Computed properties of MgCuO2 (R-3m)

This crystal was built from MgNiO2 (R-3m; itself made from NiO by substitution) by replacing Ni by Cu.

Method
We optimised the atoms and lattice with plane-wave PBEsol, keeping the symmetry. We then ran r2SCAN on the result. For comparison we relaxed it with the machine-learned potential PET-OMat-S.

Computing times, on virtual CPUs of a shared Intel Xeon (Granite Rapids) server
Method | k-points | One run
PBEsol | 14×14×14 | 3.1 min on 1 CPU
r2SCAN | 14×14×14 | 2.5 min on 2 CPUs
HSE03 | 8×8×8 | 2.8 min on 2 CPUs
PET-OMat-S | n/a | under 1 s on 1 CPU
One run is the wall time to compute the 4-atom cell from scratch, at fixed geometry with those k-points, plus any analysis of its bands, orbitals and charges, which differs between methods.

A machine-learned potential finds that this structure, once disturbed, distorts and gains at least 96 meV per atom. The density of states is a broadened average over interpolated bands, and can be 20% or more from the value at the Fermi level itself. The Fermi velocity is from interpolated bands, which at times puts it 10 to 20% too low. Bulk MgCuO2 was computed with parallel spins. At its relaxed geometry under PBEsol, the lower of two antiparallel starts ends about 20 meV per magnetic atom higher, and no other order was tried.

Structure
data_MgCuO2
_symmetry_space_group_name_H-M 'R-3m'
_symmetry_Int_Tables_number 166
_cell_length_a 2.999
_cell_length_b 2.999
_cell_length_c 14.398
_cell_angle_alpha 90
_cell_angle_beta 90
_cell_angle_gamma 120
loop_
_atom_site_label
_atom_site_fract_x
_atom_site_fract_y
_atom_site_fract_z
O1 0 0 0.2519
Mg1 0 0 0
Cu1 0 0 0.5

Stability
At 0 K, PBEsol finds no imaginary vibration at the zone centre, though PET-OMat-S finds it unstable, with imaginary vibration at the zone centre (down to 130i cm⁻¹).

Properties
Property | PBEsol | PET-OMat-S | r2SCAN
Formation energy (eV/atom) | −1.516 | n/a | n/a
Spin moment per atom (μB) | 0.25 | n/a | 0.25
Volume per atom (Å³) | 9.34 | 9.70 | n/a
Density of states at E_F (states/eV per atom) | 0.93 | n/a | 1.01
Highest phonon at Γ (cm⁻¹) | 491 | 480 | n/a
Mean Fermi velocity (10⁵ m/s) | 1.3 | n/a | 1.2

It has no band gap in PBEsol, and the states at the Fermi level are mainly Cu d and O p.